Relaxed structures: HfZr2Co3

Films of HfZr2Co3 with (10-10) faces were cut to different thicknesses. Each has the bulk's composition, and bare surfaces. Indices refer to the conventional cell of the ordered crystal (P-3m1). On the cubic axes of the simpler crystal in which Zr and Hf aren't told apart, (10-10) is of the type {211}. The in-plane lattice was held at the bulk's, and all atoms relaxed.

The (10-10) surface of HfZr2Co3 (P-3m1), 3.8 Å film, spin-polarized, relaxed in PBEsol:
12
Lattice="4.4244 0 0 0 10.8705 0 0 0 15.5534" pbc="T T F"
Zr 0 7.42 6.425
Hf 0 1.913 6.516
Co 0 9.894 6.909
Co 0 4.378 7.033
Zr 2.212 0 7.777
Co 2.212 2.702 7.803
Zr 2.212 5.435 7.777
Co 2.212 8.169 7.75
Co 0 6.492 8.52
Co 0 0.976 8.644
Hf 0 8.958 9.037
Zr 0 3.451 9.129

The (10-10) surface of HfZr2Co3 (P-3m1), 3.8 Å film, spin-polarized, relaxed in r2SCAN (doubtful):
12
Lattice="4.5189 0 0 0 11.0713 0 0 0 15.5534" pbc="T T F"
Zr 0 7.542 6.421
Hf 0 1.963 6.548
Co 0 10.166 6.831
Co 0 4.545 6.987
Co 2.259 8.31 7.743
Zr 2.259 0 7.777
Co 2.259 2.761 7.81
Zr 2.259 5.536 7.777
Co 0 6.526 8.567
Co 0 0.906 8.723
Hf 0 9.108 9.006
Zr 0 3.529 9.133

The (10-10) surface of HfZr2Co3 (P-3m1), 7.7 Å film, spin-polarized, relaxed in PBEsol:
24
Lattice="4.4244 0 0 0 10.8705 0 0 0 19.3836" pbc="T T F"
Hf 0 1.977 6.647
Zr 0 7.44 6.568
Co 0 4.721 6.83
Co 0 10.193 6.826
Zr 2.212 5.369 7.592
Zr 2.212 10.807 7.613
Co 2.212 2.613 7.904
Co 2.212 8.061 7.869
Co 0 6.507 8.926
Co 0 1.008 9.015
Zr 0 3.742 9.136
Hf 0 9.158 9.106
Zr 2.212 7.129 10.247
Hf 2.212 1.713 10.278
Co 2.212 9.863 10.369
Co 2.212 4.363 10.458
Co 0 2.81 11.515
Co 0 8.257 11.48
Zr 0 0.064 11.77
Zr 0 5.501 11.791
Co 2.212 0.678 12.557
Co 2.212 6.149 12.554
Hf 2.212 8.893 12.737
Zr 2.212 3.43 12.816

The (10-10) surface of HfZr2Co3 (P-3m1), 7.7 Å film, spin-polarized, relaxed in r2SCAN (doubtful):
24
Lattice="4.5189 0 0 0 11.0713 0 0 0 19.3836" pbc="T T F"
Zr 0 7.483 6.534
Hf 0 1.92 6.6
Co 0 4.807 6.72
Co 0 10.376 6.741
Zr 2.259 5.497 7.588
Zr 2.259 11.032 7.607
Co 2.259 8.24 7.843
Co 2.259 2.694 7.851
Co 0 0.989 9.019
Co 0 6.551 8.976
Zr 0 3.769 9.085
Hf 0 9.305 9.074
Hf 2.259 1.766 10.309
Zr 2.259 7.303 10.299
Co 2.259 4.521 10.407
Co 2.259 10.083 10.364
Co 0 2.831 11.54
Co 0 8.377 11.533
Zr 0 0.039 11.777
Zr 0 5.574 11.796
Co 2.259 0.695 12.643
Co 2.259 6.265 12.664
Zr 2.259 3.589 12.85
Hf 2.259 9.151 12.784

The (10-10) surface of HfZr2Co3 (P-3m1), 11.5 Å film, spin-polarized, relaxed in PBEsol:
36
Lattice="4.4244 0 0 0 10.8705 0 0 0 23.2138" pbc="T T F"
Hf 0 1.946 6.625
Zr 0 7.416 6.569
Co 0 4.69 6.823
Co 0 10.159 6.821
Zr 2.212 5.392 7.649
Zr 2.212 10.821 7.651
Co 2.212 2.592 7.909
Co 2.212 8.046 7.899
Co 0 1.028 9.02
Co 0 6.51 8.964
Zr 0 3.697 9.077
Hf 0 9.134 9.071
Hf 2.212 1.805 10.311
Zr 2.212 7.25 10.299
Co 2.212 10.002 10.342
Co 2.212 4.542 10.356
Zr 0 0 11.607
Co 0 2.698 11.608
Zr 0 5.435 11.607
Co 0 8.173 11.606
Co 2.212 0.869 12.872
Zr 2.212 3.62 12.915
Co 2.212 6.328 12.858
Hf 2.212 9.066 12.903
Hf 0 1.736 14.143
Zr 0 7.174 14.137
Co 0 9.843 14.194
Co 0 4.36 14.25
Co 2.212 2.825 15.315
Co 2.212 8.279 15.305
Zr 2.212 0.05 15.563
Zr 2.212 5.478 15.565
Co 0 0.712 16.393
Co 0 6.18 16.391
Zr 0 3.455 16.645
Hf 0 8.924 16.589

The (10-10) surface of HfZr2Co3 (P-3m1), 11.5 Å film, spin-polarized, relaxed in r2SCAN (doubtful):
36
Lattice="4.5189 0 0 0 11.0713 0 0 0 23.2138" pbc="T T F"
Hf 0 1.905 6.541
Zr 0 7.469 6.482
Co 0 4.796 6.675
Co 0 10.361 6.697
Zr 2.259 5.507 7.571
Zr 2.259 11.042 7.587
Co 2.259 2.687 7.796
Co 2.259 8.238 7.793
Co 0 0.98 8.991
Zr 0 3.736 9.008
Co 0 6.542 8.956
Hf 0 9.278 9.007
Hf 2.259 1.83 10.288
Co 2.259 4.617 10.305
Zr 2.259 7.382 10.281
Co 2.259 10.166 10.307
Zr 0 0 11.607
Co 0 2.752 11.611
Zr 0 5.536 11.607
Co 0 8.319 11.603
Co 2.259 0.906 12.907
Zr 2.259 3.689 12.933
Co 2.259 6.454 12.909
Hf 2.259 9.242 12.925
Hf 0 1.793 14.207
Zr 0 7.336 14.206
Co 0 10.091 14.223
Co 0 4.529 14.258
Co 2.259 2.833 15.421
Co 2.259 8.384 15.418
Zr 2.259 0.029 15.627
Zr 2.259 5.565 15.643
Co 0 0.71 16.517
Co 0 6.275 16.538
Zr 0 3.602 16.731
Hf 0 9.166 16.673
